Relaxed structures: Zr6NbRh5

Films of Zr6NbRh5 with (001) faces were cut to different thicknesses. Each has the bulk's composition, and bare surfaces. Indices refer to the conventional cell of the ordered crystal (Immm). On the cubic axes of the simpler crystal in which Nb and Rh aren't told apart, (001) is of the type {110}. The in-plane lattice was held at the bulk's, and all atoms relaxed.

Zr6NbRh5 (Immm), relaxed in PBEsol:
{"group": "Immm", "cell": {"a": 4.597, "b": 6.624, "c": 13.749}, "sites": [["Nb", "2b", 0, 0.5, 0.5], ["Rh", "2c", 0, 0, 0.5], ["Rh", "4i", 0, 0, 0.1676], ["Rh", "4j", 0, 0.5, 0.1686], ["Zr", "4g", 0, 0.2518, 0], ["Zr", "8l", 0, 0.2494, 0.3327]]}

The (001) surface of Zr6NbRh5 (Immm), 6.9 Å film, relaxed in r2SCAN:
12
Lattice="6.6848 0 0 0 4.6362 0 0 0 17.6356" pbc="T T F"
Zr 1.672 0 6.477
Zr 5.013 0 6.477
Rh 0 2.318 6.686
Rh 3.342 2.318 6.696
Rh 0 0 8.818
Nb 3.342 0 8.818
Zr 1.624 2.318 8.818
Zr 5.061 2.318 8.818
Rh 0 2.318 10.949
Rh 3.342 2.318 10.94
Zr 1.672 0 11.159
Zr 5.013 0 11.159

The (001) surface of Zr6NbRh5 (Immm), 6.9 Å film, relaxed in PBEsol:
12
Lattice="6.6241 0 0 0 4.5966 0 0 0 17.6356" pbc="T T F"
Zr 1.658 0 6.496
Zr 4.966 0 6.496
Rh 0 2.298 6.697
Rh 3.312 2.298 6.701
Rh 0 0 8.818
Nb 3.312 0 8.818
Zr 1.614 2.298 8.818
Zr 5.01 2.298 8.818
Rh 0 2.298 10.938
Rh 3.312 2.298 10.935
Zr 1.658 0 11.14
Zr 4.966 0 11.14

The (001) surface of Zr6NbRh5 (Immm), 13.7 Å film, relaxed in r2SCAN:
24
Lattice="6.6848 0 0 0 4.6362 0 0 0 24.5098" pbc="T T F"
Zr 1.674 0 6.423
Zr 5.011 0 6.423
Rh 0 2.318 6.677
Rh 3.342 2.318 6.664
Rh 0 0 8.796
Nb 3.342 0 8.815
Zr 1.646 2.318 8.757
Zr 5.038 2.318 8.757
Zr 1.67 0 11.101
Zr 5.014 0 11.101
Rh 0 2.318 11.145
Rh 3.342 2.318 11.138
Rh 0 0 13.372
Rh 3.342 0 13.364
Zr 1.672 2.318 13.409
Zr 5.013 2.318 13.409
Nb 0 2.318 15.695
Rh 3.342 2.318 15.714
Zr 1.696 0 15.753
Zr 4.989 0 15.753
Rh 0 0 17.846
Rh 3.342 0 17.833
Zr 1.669 2.318 18.087
Zr 5.016 2.318 18.087

The (001) surface of Zr6NbRh5 (Immm), 13.7 Å film, relaxed in PBEsol:
24
Lattice="6.6241 0 0 0 4.5966 0 0 0 24.5098" pbc="T T F"
Zr 1.66 0 6.478
Zr 4.964 0 6.478
Rh 0 2.298 6.714
Rh 3.312 2.298 6.693
Rh 0 0 8.802
Nb 3.312 0 8.83
Zr 1.633 2.298 8.794
Zr 4.991 2.298 8.794
Zr 1.653 0 11.114
Zr 4.971 0 11.114
Rh 0 2.298 11.147
Rh 3.312 2.298 11.139
Rh 0 0 13.371
Rh 3.312 0 13.363
Zr 1.659 2.298 13.396
Zr 4.965 2.298 13.396
Zr 1.679 0 15.715
Zr 4.945 0 15.715
Nb 0 2.298 15.68
Rh 3.312 2.298 15.708
Rh 0 0 17.817
Rh 3.312 0 17.796
Zr 1.652 2.298 18.031
Zr 4.972 2.298 18.031

The (001) surface of Zr6NbRh5 (Immm), 20.6 Å film, relaxed in r2SCAN:
36
Lattice="6.6848 0 0 0 4.6362 0 0 0 31.3841" pbc="T T F"
Zr 1.675 0 6.394
Zr 5.01 0 6.394
Rh 3.342 2.318 6.631
Rh 0 2.318 6.651
Zr 1.646 2.318 8.73
Zr 5.039 2.318 8.73
Rh 0 0 8.758
Nb 3.342 0 8.781
Zr 1.67 0 11.067
Zr 5.015 0 11.067
Rh 0 2.318 11.119
Rh 3.342 2.318 11.098
Rh 3.342 0 13.345
Rh 0 0 13.351
Zr 1.676 2.318 13.371
Zr 5.009 2.318 13.371
Zr 1.68 0 15.692
Zr 5.005 0 15.692
Nb 0 2.318 15.692
Rh 3.342 2.318 15.692
Rh 0 0 18.033
Rh 3.342 0 18.039
Zr 1.676 2.318 18.013
Zr 5.009 2.318 18.013
Zr 1.67 0 20.317
Zr 5.015 0 20.317
Rh 0 2.318 20.265
Rh 3.342 2.318 20.286
Rh 0 0 22.626
Nb 3.342 0 22.603
Zr 1.646 2.318 22.654
Zr 5.039 2.318 22.654
Rh 0 2.318 24.733
Rh 3.342 2.318 24.753
Zr 1.675 0 24.99
Zr 5.01 0 24.99

The (001) surface of Zr6NbRh5 (Immm), 20.6 Å film, relaxed in PBEsol:
36
Lattice="6.6241 0 0 0 4.5966 0 0 0 31.3841" pbc="T T F"
Zr 1.661 0 6.476
Zr 4.963 0 6.476
Rh 0 2.298 6.721
Rh 3.312 2.298 6.696
Rh 0 0 8.8
Nb 3.312 0 8.83
Zr 1.633 2.298 8.797
Zr 4.991 2.298 8.797
Zr 1.654 0 11.112
Zr 4.97 0 11.112
Rh 0 2.298 11.148
Rh 3.312 2.298 11.13
Rh 0 0 13.375
Rh 3.312 0 13.367
Zr 1.662 2.298 13.392
Zr 4.962 2.298 13.392
Zr 1.665 0 15.692
Zr 4.959 0 15.692
Nb 0 2.298 15.692
Rh 3.312 2.298 15.692
Rh 0 0 18.009
Rh 3.312 0 18.017
Zr 1.662 2.298 17.992
Zr 4.962 2.298 17.992
Rh 0 2.298 20.236
Zr 1.654 0 20.273
Zr 4.97 0 20.273
Rh 3.312 2.298 20.254
Rh 0 0 22.584
Nb 3.312 0 22.555
Zr 1.633 2.298 22.587
Zr 4.991 2.298 22.587
Rh 0 2.298 24.663
Rh 3.312 2.298 24.688
Zr 1.661 0 24.908
Zr 4.963 0 24.908
